Relaxed structures: Ba2CaSnTe4

In Ba2CaSnTe4, every Sn atom was replaced by Ge or Pb. Each began in the structure of Ba2CaSnTe4, and the atoms and the lattice relaxed within its symmetry.

Ba2CaSnTe4 (P2/m), relaxed in LDA (GPAW):
{"group": "P2/m", "cell": {"a": 8.038, "b": 4.624, "c": 8.055, "beta": 109.27}, "sites": [["Ba", "1a", 0, 0, 0], ["Ba", "1f", 0, 0.5, 0.5], ["Ca", "1e", 0.5, 0.5, 0], ["Sn", "1g", 0.5, 0, 0.5], ["Te", "2m", 0.2768, 0, 0.7597], ["Te", "2n", 0.2758, 0.5, 0.2572]]}

Ba2CaGeTe4 (P2/m), relaxed in LDA (GPAW):
{"group": "P2/m", "cell": {"a": 7.915, "b": 4.55, "c": 7.96, "beta": 109.2}, "sites": [["Ba", "1a", 0, 0, 0], ["Ba", "1e", 0.5, 0.5, 0], ["Ca", "1f", 0, 0.5, 0.5], ["Ge", "1g", 0.5, 0, 0.5], ["Te", "2m", 0.2465, 0, 0.717], ["Te", "2n", 0.2692, 0.5, 0.2872]]}

Ba2CaPbTe4 (P2/m), relaxed in PBEsol (our DFT code):
{"group": "P2/m", "cell": {"a": 8.136, "b": 4.707, "c": 8.184, "beta": 109.41}, "sites": [["Ba", "1a", 0, 0, 0], ["Ba", "1f", 0, 0.5, 0.5], ["Ca", "1e", 0.5, 0.5, 0], ["Pb", "1g", 0.5, 0, 0.5], ["Te", "2m", 0.273, 0, 0.7613], ["Te", "2n", 0.2706, 0.5, 0.2526]]}

Ba2CaPbTe4 (P2/m), relaxed in LDA (GPAW):
{"group": "P2/m", "cell": {"a": 8.055, "b": 4.655, "c": 8.099, "beta": 109.38}, "sites": [["Ba", "1a", 0, 0, 0], ["Ba", "1f", 0, 0.5, 0.5], ["Ca", "1e", 0.5, 0.5, 0], ["Pb", "1g", 0.5, 0, 0.5], ["Te", "2m", 0.2745, 0, 0.7619], ["Te", "2n", 0.272, 0.5, 0.2531]]}

Ba2CaGeTe4 (P2/m), held on the lattice of Ba2CaSnTe4, relaxed in r2SCAN (our DFT code):
{"group": "P2/m", "cell": {"a": 8.244, "b": 4.751, "c": 8.262, "beta": 109.35}, "sites": [["Ba", "1a", 0, 0, 0], ["Ba", "1f", 0, 0.5, 0.5], ["Ca", "1e", 0.5, 0.5, 0], ["Ge", "1g", 0.5, 0, 0.5], ["Te", "2m", 0.2802, 0, 0.754], ["Te", "2n", 0.2846, 0.5, 0.2674]]}

Ba2CaGeTe4 (P2/m), held on the lattice of Ba2CaSnTe4, relaxed in PBEsol (our DFT code):
{"group": "P2/m", "cell": {"a": 8.114, "b": 4.674, "c": 8.138, "beta": 109.32}, "sites": [["Ba", "1a", 0, 0, 0], ["Ba", "1f", 0, 0.5, 0.5], ["Ca", "1e", 0.5, 0.5, 0], ["Ge", "1g", 0.5, 0, 0.5], ["Te", "2m", 0.2811, 0, 0.753], ["Te", "2n", 0.2858, 0.5, 0.2688]]}

Ba2CaGeTe4 (P2/m), held on the lattice of Ba2CaSnTe4, relaxed in LDA (GPAW):
{"group": "P2/m", "cell": {"a": 8.038, "b": 4.624, "c": 8.055, "beta": 109.27}, "sites": [["Ba", "1a", 0, 0, 0], ["Ba", "1f", 0, 0.5, 0.5], ["Ca", "1e", 0.5, 0.5, 0], ["Ge", "1g", 0.5, 0, 0.5], ["Te", "2m", 0.2825, 0, 0.7536], ["Te", "2n", 0.2868, 0.5, 0.269]]}
